Relaxed structures: MgCd5S6

In MgCd5S6, every Cd atom was replaced by Zn or Hg. Each began in the structure of MgCd5S6, and the atoms and the lattice relaxed within its symmetry.

MgCd5S6 (C222), relaxed in PBEsol (VASP):
{"group": "C222", "cell": {"a": 5.804, "b": 17.396, "c": 5.8}, "sites": [["Cd", "2c", 0, 0.5, 0.5], ["Cd", "4g", 0, 0.3342, 0], ["Cd", "4h", 0, 0.1651, 0.5], ["Mg", "2a", 0, 0, 0], ["S", "4k", 0.25, 0.25, 0.7487], ["S", "8l", 0.2445, 0.0809, 0.2438]]}

MgCd5S6 (C222), relaxed in BEEF-vdW (VASP):
{"group": "C222", "cell": {"a": 5.925, "b": 17.762, "c": 5.928}, "sites": [["Cd", "2c", 0, 0.5, 0.5], ["Cd", "4g", 0, 0.3345, 0], ["Cd", "4h", 0, 0.1645, 0.5], ["Mg", "2a", 0, 0, 0], ["S", "4k", 0.25, 0.25, 0.7481], ["S", "8l", 0.242, 0.0799, 0.2411]]}

MgCd5S6 (C222), relaxed in PBEsol+D3 (SIESTA):
{"group": "C222", "cell": {"a": 5.767, "b": 17.286, "c": 5.766}, "sites": [["Cd", "2c", 0, 0.5, 0.5], ["Cd", "4g", 0, 0.3339, 0], ["Cd", "4h", 0, 0.1653, 0.5], ["Mg", "2a", 0, 0, 0], ["S", "4k", 0.25, 0.25, 0.7487], ["S", "8l", 0.245, 0.0811, 0.2442]]}

MgHg5S6 (C222), relaxed in BEEF-vdW (VASP):
{"group": "C222", "cell": {"a": 6.0, "b": 17.997, "c": 5.997}, "sites": [["Hg", "2c", 0, 0.5, 0.5], ["Hg", "4g", 0, 0.3339, 0], ["Hg", "4h", 0, 0.163, 0.5], ["Mg", "2a", 0, 0, 0], ["S", "4k", 0.25, 0.25, 0.7465], ["S", "8l", 0.2406, 0.0789, 0.2381]]}

MgHg5S6 (C222), relaxed in r2SCAN (VASP):
{"group": "C222", "cell": {"a": 5.89, "b": 17.656, "c": 5.887}, "sites": [["Hg", "2c", 0, 0.5, 0.5], ["Hg", "4g", 0, 0.3337, 0], ["Hg", "4h", 0, 0.1636, 0.5], ["Mg", "2a", 0, 0, 0], ["S", "4k", 0.25, 0.25, 0.7469], ["S", "8l", 0.2424, 0.0797, 0.2402]]}

MgHg5S6 (C222), relaxed in PBEsol+D3 (SIESTA):
{"group": "C222", "cell": {"a": 5.807, "b": 17.373, "c": 5.792}, "sites": [["Hg", "2c", 0, 0.5, 0.5], ["Hg", "4g", 0, 0.3293, 0], ["Hg", "4h", 0, 0.1598, 0.5], ["Mg", "2a", 0, 0, 0], ["S", "4k", 0.25, 0.25, 0.7383], ["S", "8l", 0.2483, 0.0806, 0.2377]]}

MgZn5S6 (C222), held on the lattice of MgCd5S6, relaxed in PBEsol (VASP):
{"group": "C222", "cell": {"a": 5.803, "b": 17.396, "c": 5.8}, "sites": [["Mg", "2a", 0, 0, 0], ["S", "4k", 0.25, 0.25, 0.7523], ["S", "8l", 0.2418, 0.4133, 0.2585], ["Zn", "2c", 0, 0.5, 0.5], ["Zn", "4g", 0, 0.3317, 0], ["Zn", "4h", 0, 0.1684, 0.5]]}
